Relaxed structures: TiS

In TiS, one S atom in 18 was replaced by C or Br. All runs used one cell of 36 atoms, in which the atoms and the lattice relaxed.

C substituting for S in TiS (P63/mmc), 1 in 18, relaxed in r2SCAN:
{"group": "R3m", "cell": {"a": 9.803, "c": 19.03}, "sites": [["C", "3a", 0, 0, 0.9727], ["S", "3a", 0, 0, 0.3051], ["S", "3a", 0, 0, 0.6391], ["S", "9b", 0.2208, 0.1104, 0.8055], ["S", "9b", 0.2209, 0.4418, 0.1372], ["S", "9b", 0.2215, 0.4431, 0.8072], ["S", "18c", 0.0028, 0.3344, 0.6389], ["Ti", "9b", 0.1001, 0.2002, 0.0505], ["Ti", "9b", 0.1002, 0.2004, 0.8946], ["Ti", "9b", 0.1077, 0.5538, 0.8891], ["Ti", "9b", 0.1081, 0.5541, 0.3894], ["Ti", "9b", 0.1108, 0.2215, 0.3883], ["Ti", "9b", 0.111, 0.2219, 0.5549]]}

C substituting for S in TiS (P63/mmc), 1 in 18, relaxed in PBEsol:
{"group": "R3m", "cell": {"a": 9.612, "c": 19.023}, "sites": [["C", "3a", 0, 0, 0.9725], ["S", "3a", 0, 0, 0.3057], ["S", "3a", 0, 0, 0.6386], ["S", "9b", 0.2206, 0.4411, 0.1373], ["S", "9b", 0.2206, 0.1103, 0.8059], ["S", "9b", 0.2214, 0.4428, 0.8067], ["S", "18c", 0.0026, 0.3341, 0.6389], ["Ti", "9b", 0.1021, 0.2041, 0.051], ["Ti", "9b", 0.1023, 0.2045, 0.8941], ["Ti", "9b", 0.1095, 0.5547, 0.8892], ["Ti", "9b", 0.1101, 0.5551, 0.3892], ["Ti", "9b", 0.1102, 0.5551, 0.0551], ["Ti", "9b", 0.1108, 0.2217, 0.5548]]}

C substituting for S in TiS (P63/mmc), 1 in 18, relaxed in r2SCAN+SOC:
{"group": "R3m", "cell": {"a": 9.801, "c": 19.035}, "sites": [["C", "3a", 0, 0, 0.9726], ["S", "3a", 0, 0, 0.3051], ["S", "3a", 0, 0, 0.6392], ["S", "9b", 0.2209, 0.1104, 0.8055], ["S", "9b", 0.221, 0.4419, 0.1373], ["S", "9b", 0.2216, 0.4431, 0.8072], ["S", "18c", 0.0027, 0.3344, 0.6389], ["Ti", "9b", 0.1001, 0.2002, 0.0505], ["Ti", "9b", 0.1003, 0.2005, 0.8946], ["Ti", "9b", 0.1076, 0.5538, 0.889], ["Ti", "9b", 0.1081, 0.554, 0.3894], ["Ti", "9b", 0.1107, 0.2213, 0.3883], ["Ti", "9b", 0.1109, 0.2218, 0.5549]]}

C substituting for S in TiS (P63/mmc), 1 in 18, relaxed in HSE06:
{"group": "R3m", "cell": {"a": 9.64, "c": 19.139}, "sites": [["C", "3a", 0, 0, 0.9726], ["S", "3a", 0, 0, 0.305], ["S", "3a", 0, 0, 0.639], ["S", "9b", 0.2207, 0.4414, 0.1376], ["S", "9b", 0.2208, 0.1104, 0.8052], ["S", "9b", 0.2215, 0.4431, 0.8071], ["S", "18c", 0.0025, 0.3345, 0.6388], ["Ti", "9b", 0.1006, 0.2013, 0.8945], ["Ti", "9b", 0.1008, 0.2016, 0.0505], ["Ti", "9b", 0.1065, 0.5532, 0.3892], ["Ti", "9b", 0.108, 0.554, 0.8893], ["Ti", "9b", 0.1089, 0.5545, 0.2216], ["Ti", "9b", 0.1101, 0.2201, 0.3885]]}

Br substituting for S in TiS (P63/mmc), 1 in 18, relaxed in r2SCAN:
{"group": "R3m", "cell": {"a": 9.841, "c": 19.339}, "sites": [["Br", "3a", 0, 0, 0.9725], ["S", "3a", 0, 0, 0.3058], ["S", "3a", 0, 0, 0.6383], ["S", "9b", 0.219, 0.1095, 0.4747], ["S", "9b", 0.2199, 0.11, 0.135], ["S", "9b", 0.2221, 0.1111, 0.8069], ["S", "18c", 0.0015, 0.3317, 0.3056], ["Ti", "9b", 0.0885, 0.5443, 0.724], ["Ti", "9b", 0.0927, 0.5464, 0.5527], ["Ti", "9b", 0.1078, 0.5539, 0.2233], ["Ti", "9b", 0.1086, 0.2173, 0.2213], ["Ti", "9b", 0.1087, 0.2174, 0.7221], ["Ti", "9b", 0.1107, 0.2213, 0.3899]]}

Br substituting for S in TiS (P63/mmc), 1 in 18, relaxed in PBEsol:
{"group": "R3m", "cell": {"a": 9.646, "c": 19.318}, "sites": [["Br", "3a", 0, 0, 0.9724], ["S", "3a", 0, 0, 0.3054], ["S", "3a", 0, 0, 0.639], ["S", "9b", 0.2196, 0.1098, 0.4737], ["S", "9b", 0.2202, 0.1101, 0.1371], ["S", "9b", 0.2221, 0.4441, 0.4725], ["S", "18c", 0.0005, 0.3318, 0.3056], ["Ti", "9b", 0.0972, 0.5486, 0.7244], ["Ti", "9b", 0.0998, 0.5499, 0.5528], ["Ti", "9b", 0.1093, 0.5546, 0.2229], ["Ti", "9b", 0.1101, 0.2202, 0.2218], ["Ti", "9b", 0.1105, 0.2211, 0.3894], ["Ti", "9b", 0.1106, 0.2213, 0.7221]]}

Br substituting for S in TiS (P63/mmc), 1 in 18, relaxed in r2SCAN+SOC:
{"group": "R3m", "cell": {"a": 9.837, "c": 19.351}, "sites": [["Br", "3a", 0, 0, 0.9725], ["S", "3a", 0, 0, 0.3059], ["S", "3a", 0, 0, 0.6382], ["S", "9b", 0.2191, 0.1096, 0.4747], ["S", "9b", 0.2199, 0.11, 0.135], ["S", "9b", 0.2221, 0.1111, 0.807], ["S", "18c", 0.0016, 0.3317, 0.3056], ["Ti", "9b", 0.0887, 0.5444, 0.724], ["Ti", "9b", 0.0926, 0.5463, 0.5527], ["Ti", "9b", 0.1076, 0.5538, 0.2233], ["Ti", "9b", 0.1085, 0.217, 0.2214], ["Ti", "9b", 0.1087, 0.2173, 0.7221], ["Ti", "9b", 0.1107, 0.2213, 0.3899]]}

Br substituting for S in TiS (P63/mmc), 1 in 18, relaxed in HSE06:
{"group": "R3m", "cell": {"a": 9.681, "c": 19.42}, "sites": [["Br", "3a", 0, 0, 0.9728], ["S", "3a", 0, 0, 0.3057], ["S", "3a", 0, 0, 0.6383], ["S", "9b", 0.2191, 0.1096, 0.4744], ["S", "9b", 0.2201, 0.1101, 0.1358], ["S", "9b", 0.222, 0.111, 0.8064], ["S", "18c", 0.0012, 0.3319, 0.3056], ["Ti", "9b", 0.0907, 0.5454, 0.7241], ["Ti", "9b", 0.0955, 0.5477, 0.5529], ["Ti", "9b", 0.1077, 0.5538, 0.223], ["Ti", "9b", 0.1092, 0.2183, 0.7221], ["Ti", "9b", 0.1092, 0.2184, 0.2214], ["Ti", "9b", 0.111, 0.2219, 0.3897]]}
